Relaxed structures: Co2Ni

Films of Co2Ni with (001) faces were cut to different thicknesses. Each has the bulk's composition, and bare surfaces. The in-plane lattice was held at the bulk's, and all atoms relaxed.

The (001) surface of Co2Ni (I41/amd), 5.2 Å film, spin-polarized, relaxed in PBEsol:
6
Lattice="3.4734 0 0 0 3.4734 0 0 0 16.4388" pbc="T T F"
Ni 0 0 6.547
Co 1.737 1.737 6.532
Co 1.737 0 8.219
Co 0 1.737 8.219
Ni 0 0 9.892
Co 1.737 1.737 9.907

The (001) surface of Co2Ni (I41/amd), 10.3 Å film, spin-polarized, relaxed in PBEsol:
12
Lattice="3.4734 0 0 0 3.4734 0 0 0 21.6071" pbc="T T F"
Ni 0 0 6.549
Co 1.737 1.737 6.551
Co 1.737 0 8.192
Co 0 1.737 8.211
Ni 0 0 9.943
Co 1.737 1.737 9.95
Co 1.737 0 11.657
Ni 0 1.737 11.664
Co 0 0 13.396
Co 1.737 1.737 13.415
Co 1.737 0 15.056
Ni 0 1.737 15.058

The (001) surface of Co2Ni (I41/amd), 15.5 Å film, spin-polarized, relaxed in PBEsol:
18
Lattice="3.4734 0 0 0 3.4734 0 0 0 26.7753" pbc="T T F"
Ni 0 0 6.556
Co 1.737 1.737 6.555
Co 1.737 0 8.198
Co 0 1.737 8.215
Ni 0 0 9.945
Co 1.737 1.737 9.947
Co 1.737 0 11.666
Ni 0 1.737 11.669
Co 0 0 13.374
Co 1.737 1.737 13.401
Co 1.737 0 15.109
Ni 0 1.737 15.106
Co 0 0 16.828
Ni 1.737 1.737 16.83
Co 1.737 0 18.577
Co 0 1.737 18.56
Co 0 0 20.221
Ni 1.737 1.737 20.219

The (001) surface of Co2Ni (I41/amd), 20.7 Å film, spin-polarized, relaxed in PBEsol:
24
Lattice="3.4734 0 0 0 3.4734 0 0 0 31.9436" pbc="T T F"
Ni 0 0 6.549
Co 1.737 1.737 6.548
Co 1.737 0 8.191
Co 0 1.737 8.209
Ni 0 0 9.941
Co 1.737 1.737 9.944
Co 1.737 0 11.661
Ni 0 1.737 11.666
Co 0 0 13.374
Co 1.737 1.737 13.4
Co 1.737 0 15.105
Ni 0 1.737 15.106
Co 0 0 16.839
Ni 1.737 1.737 16.838
Co 0 1.737 18.543
Co 1.737 0 18.569
Co 0 0 20.282
Ni 1.737 1.737 20.278
Ni 1.737 0 22.003
Co 0 1.737 22
Co 1.737 1.737 23.734
Co 0 0 23.752
Ni 1.737 0 25.395
Co 0 1.737 25.396
